Relaxed structures: InO

In InO, every In atom was replaced by Al, Ga or Tl. Each began in the structure of InO, and the atoms and the lattice relaxed within its symmetry.

InO (I4/mmm), relaxed in PBEsol (Quantum ESPRESSO):
{"group": "I4/mmm", "cell": {"a": 3.9, "c": 9.466}, "sites": [["In", "4e", 0, 0, 0.1451], ["O", "4d", 0, 0.5, 0.25]]}

InO (I4/mmm), relaxed in PBEsol+D3 (GPAW):
{"group": "I4/mmm", "cell": {"a": 3.892, "c": 9.412}, "sites": [["In", "4e", 0, 0, 0.1446], ["O", "4d", 0, 0.5, 0.25]]}

AlO (I4/mmm), relaxed in BEEF-vdW (VASP):
{"group": "I4/mmm", "cell": {"a": 3.548, "c": 8.345}, "sites": [["Al", "4e", 0, 0, 0.1555], ["O", "4d", 0, 0.5, 0.25]]}

AlO (I4/mmm), relaxed in PBEsol+D3 (GPAW):
{"group": "I4/mmm", "cell": {"a": 3.519, "c": 8.278}, "sites": [["Al", "4e", 0, 0, 0.1553], ["O", "4d", 0, 0.5, 0.25]]}

GaO (I4/mmm), relaxed in BEEF-vdW (VASP):
{"group": "I4/mmm", "cell": {"a": 3.693, "c": 8.434}, "sites": [["Ga", "4e", 0, 0, 0.1459], ["O", "4d", 0, 0.5, 0.25]]}

GaO (I4/mmm), relaxed in PBEsol+D3 (GPAW):
{"group": "I4/mmm", "cell": {"a": 3.656, "c": 8.284}, "sites": [["Ga", "4e", 0, 0, 0.1456], ["O", "4d", 0, 0.5, 0.25]]}

TlO (I4/mmm), relaxed in BEEF-vdW (VASP):
{"group": "I4/mmm", "cell": {"a": 4.185, "c": 10.041}, "sites": [["O", "4d", 0, 0.5, 0.25], ["Tl", "4e", 0, 0, 0.1441]]}

TlO (I4/mmm), relaxed in PBEsol+D3 (GPAW):
{"group": "I4/mmm", "cell": {"a": 4.021, "c": 9.709}, "sites": [["O", "4d", 0, 0.5, 0.25], ["Tl", "4e", 0, 0, 0.1408]]}

TlO (I4/mmm), held on the lattice of InO, relaxed in PBEsol (Quantum ESPRESSO):
{"group": "I4/mmm", "cell": {"a": 3.9, "c": 9.466}, "sites": [["O", "4d", 0, 0.5, 0.25], ["Tl", "4e", 0, 0, 0.1378]]}

TlO (I4/mmm), held on the lattice of InO, relaxed in BEEF-vdW (VASP):
{"group": "I4/mmm", "cell": {"a": 3.995, "c": 9.652}, "sites": [["O", "4d", 0, 0.5, 0.25], ["Tl", "4e", 0, 0, 0.139]]}

TlO (I4/mmm), held on the lattice of InO, relaxed in PBEsol+D3 (GPAW):
{"group": "I4/mmm", "cell": {"a": 3.892, "c": 9.413}, "sites": [["O", "4d", 0, 0.5, 0.25], ["Tl", "4e", 0, 0, 0.1379]]}
